Relaxed structures: FeYAsS

In FeYAsS, the spins of the Fe atoms were started parallel, alternating in sign from one plane of Fe to the next, or absent. Indices refer to the conventional cell of the ordered crystal (P4/nmm). The atoms, the lattice and the sizes of the moments relaxed in each state.

FeYAsS (P4/nmm), spins ferromagnetic, relaxed in PBE (VASP):
{"group": "P4/nmm", "origin": 2, "cell": {"a": 4.449, "c": 7.99}, "sites": [["As", "2c", 0.25, 0.25, 0.388], ["Fe", "2b", 0.25, 0.75, 0.5], ["S", "2a", 0.25, 0.75, 0], ["Y", "2c", 0.25, 0.25, 0.8174]]}

FeYAsS (P4/nmm), spins alternating (001) planes, relaxed in PBE (VASP):
{"group": "P4/nmm", "origin": 2, "cell": {"a": 4.457, "c": 7.98}, "sites": [["As", "2c", 0.25, 0.25, 0.3887], ["Fe", "2b", 0.25, 0.75, 0.5], ["S", "2a", 0.25, 0.75, 0], ["Y", "2c", 0.25, 0.25, 0.8175]]}

FeYAsS (P4/nmm), spins alternating (100) planes, relaxed in PBE (VASP):
{"group": "P4/nmm", "origin": 2, "cell": {"a": 4.294, "c": 8.364}, "sites": [["As", "2c", 0.25, 0.25, 0.6335], ["Fe", "2b", 0.25, 0.75, 0.5], ["S", "2a", 0.25, 0.75, 0], ["Y", "2c", 0.25, 0.25, 0.1863]]}

FeYAsS (started in P4/nmm), spins alternating (110) planes, relaxed in PBE (VASP):
{"group": "Cmme", "cell": {"a": 6.126, "b": 6.194, "c": 8.301}, "sites": [["As", "4g", 0, 0.25, 0.632], ["Fe", "4b", 0.25, 0, 0.5], ["S", "4a", 0.25, 0, 0], ["Y", "4g", 0, 0.25, 0.1825]]}

FeYAsS (P4/nmm), no spin, relaxed in PBE (VASP):
{"group": "P4/nmm", "origin": 2, "cell": {"a": 4.09, "c": 8.635}, "sites": [["As", "2c", 0.25, 0.25, 0.3634], ["Fe", "2b", 0.25, 0.75, 0.5], ["S", "2a", 0.25, 0.75, 0], ["Y", "2c", 0.25, 0.25, 0.7922]]}
